Relaxed structures: CoCu3Al

Films of CoCu3Al with (110) faces were cut to different thicknesses. Each has the bulk's composition, and bare surfaces. The in-plane lattice was held at the bulk's, and all atoms relaxed.

CoCu3Al (I4mm), spin-polarized, relaxed in r2SCAN (our DFT code):
{"group": "I4mm", "cell": {"a": 2.655, "c": 16.99}, "sites": [["Al", "2a", 0, 0, 0.7995], ["Co", "2a", 0, 0, 0.0022], ["Cu", "2a", 0, 0, 0.198], ["Cu", "2a", 0, 0, 0.4008], ["Cu", "2a", 0, 0, 0.5995]]}

The (110) surface of CoCu3Al (I4mm), 3.8 Å film, spin-polarized, relaxed in PBEsol (Quantum ESPRESSO):
10
Lattice="3.7644 0 0 -1.8822 8.2797 0 0 0 14.8791" pbc="T T F"
Al 0 4.937 6.187
Cu 1.882 3.446 6.547
Cu 1.882 6.432 6.55
Cu 0 1.786 6.568
Co 0 8.237 6.792
Co 1.882 8.237 8.087
Cu 1.882 1.786 8.311
Cu 0 3.446 8.332
Cu 0 6.432 8.329
Al 1.882 4.937 8.692

The (110) surface of CoCu3Al (I4mm), 3.8 Å film, spin-polarized, relaxed in r2SCAN (our DFT code):
10
Lattice="3.7552 0 0 -1.8776 8.4943 0 0 0 14.8791" pbc="T T F"
Al 0 5.077 6.275
Cu 1.878 6.639 6.542
Cu 0 1.812 6.587
Cu 1.878 3.512 6.557
Co 0 8.443 6.766
Co 1.878 8.443 8.113
Cu 1.878 1.812 8.292
Cu 0 3.512 8.322
Cu 0 6.639 8.337
Al 1.878 5.077 8.604

The (110) surface of CoCu3Al (I4mm), 5.6 Å film, spin-polarized, relaxed in PBEsol (Quantum ESPRESSO):
15
Lattice="3.7644 0 0 -1.8822 8.2797 0 0 0 16.7582" pbc="T T F"
Al 0 4.983 6.234
Cu 1.882 3.308 6.467
Cu 0 1.657 6.613
Cu 1.882 6.635 6.562
Co 0 8.264 6.808
Co 0 0 8.379
Cu 1.882 1.786 8.379
Cu 0 3.402 8.379
Al 1.882 4.912 8.379
Cu 0 6.442 8.379
Co 0 8.264 9.95
Cu 0 1.657 10.145
Cu 1.882 6.635 10.197
Cu 1.882 3.308 10.291
Al 0 4.983 10.524

The (110) surface of CoCu3Al (I4mm), 5.6 Å film, spin-polarized, relaxed in r2SCAN (our DFT code):
15
Lattice="3.7552 0 0 -1.8776 8.4943 0 0 0 16.7582" pbc="T T F"
Al 0 5.089 6.29
Cu 1.878 3.396 6.511
Cu 0 1.717 6.612
Cu 1.878 6.789 6.582
Co 0 8.493 6.727
Co 0 0.01 8.379
Cu 1.878 1.798 8.379
Cu 0 3.47 8.379
Al 1.878 5.05 8.379
Cu 0 6.659 8.379
Co 0 8.493 10.031
Cu 0 1.717 10.146
Cu 1.878 3.396 10.247
Cu 1.878 6.789 10.176
Al 0 5.089 10.468

The (110) surface of CoCu3Al (I4mm), 7.5 Å film, spin-polarized, relaxed in PBEsol (Quantum ESPRESSO):
20
Lattice="3.7644 0 0 -1.8822 8.2797 0 0 0 18.6372" pbc="T T F"
Al 0 4.997 6.227
Cu 1.882 3.275 6.482
Cu 1.882 6.66 6.539
Cu 0 1.625 6.595
Co 1.882 0.006 6.815
Cu 0 3.357 8.317
Al 1.882 4.93 8.306
Co 0 0.003 8.373
Cu 1.882 1.724 8.446
Cu 0 6.541 8.425
Cu 0 1.724 10.191
Cu 1.882 6.541 10.212
Co 1.882 0.003 10.264
Cu 1.882 3.357 10.321
Al 0 4.93 10.331
Co 0 0.006 11.823
Cu 1.882 1.625 12.042
Cu 0 6.66 12.098
Cu 0 3.275 12.155
Al 1.882 4.997 12.41

The (110) surface of CoCu3Al (I4mm), 7.5 Å film, spin-polarized, relaxed in r2SCAN (our DFT code):
20
Lattice="3.7552 0 0 -1.8776 8.4943 0 0 0 18.6372" pbc="T T F"
Al 0 5.125 6.274
Cu 1.878 3.377 6.502
Cu 0 1.664 6.632
Cu 1.878 6.825 6.586
Co 1.878 0.004 6.765
Cu 0 3.443 8.321
Al 1.878 5.047 8.319
Cu 1.878 1.792 8.427
Cu 0 6.694 8.408
Co 0 0.006 8.471
Co 1.878 0.006 10.166
Cu 0 1.792 10.21
Cu 1.878 6.694 10.229
Cu 1.878 3.443 10.316
Al 0 5.047 10.318
Co 0 0.004 11.872
Cu 1.878 1.664 12.005
Cu 0 3.377 12.135
Cu 0 6.825 12.052
Al 1.878 5.125 12.364
